Computed properties of Ti2NbSn (Fm-3m)

This crystal was built from Ti2NbIn (Fm-3m) by replacing In by Sn.

We optimised the atoms and lattice with plane-wave r2SCAN in our DFT code, keeping the symmetry. For comparison we relaxed it with PBEsol (our DFT code).

Computing times, on virtual CPUs of a shared AMD EPYC server
Method | k-points | One run
r2SCAN (our DFT code) | 11×11×11 | 24 s on 1 CPU
PBEsol (our DFT code) | 11×11×11 | 14 s on 1 CPU
rMS-RPBEl (VASP) | 11×11×11 | not given
r2SCAN+D3(BJ) (our DFT code) | 11×11×11 | 29 s on 1 CPU
HSE06 (our DFT code) | 9×9×9 | 44 s on 6 CPUs
One run is the wall time to compute the 4-atom cell from scratch, at fixed geometry with those k-points, plus any analysis of its bands, orbitals and charges, which differs between methods.

The plasma energy is the unscreened one, from the bands' slopes on the Fermi surface, which was sampled on a fine grid of its own, and not on the k-mesh. It is not the plasmon's energy, which is shifted by transitions between bands. Among metals that have been measured, Drude fits to optical data mostly come within 10% of such values for simple and noble metals. They are up to about 40% lower for transition metals and their compounds, and lower still for strongly correlated ones. The resistivity is only the part that phonons cause in a perfect, ordered crystal, by the Boltzmann equation with harmonic phonons and no thermal expansion. ABINIT's is scaled to our DFT code's PBEsol plasma energy. In tests, half of 74 compounds measured 1.1 to 2 times r2SCAN's value, or 1.2 to 2.1 times PBEsol's, in part from their defects. A quarter measured more, carbides often several times as much, and a few about a third less than was computed.

The crystal is cubic (Fm-3m). Its primitive cell in POSCAR format:
Ti2NbSn
1.0
0 3.2871 3.2871
3.2871 0 3.2871
3.2871 3.2871 0
Ti Nb Sn
2 1 1
Direct
0.25 0.25 0.25
0.75 0.75 0.75
0 0 0
0.5 0.5 0.5

At 0 K, r2SCAN finds no imaginary vibration in a supercell of 256 atoms.

Property | r2SCAN | PBEsol
Formation energy (eV/atom) | −0.303 | −0.314
Volume per atom (Å³) | 17.76 | 17.30
Resistivity from phonons at 300 K (mean over directions), in μΩ cm | 33.3 | 32.1
Drude plasma energy (mean over directions), in eV | 3.81 | 3.79

It has no band gap in r2SCAN, and the states at the Fermi level are mainly Ti d. It has none in HSE06 either.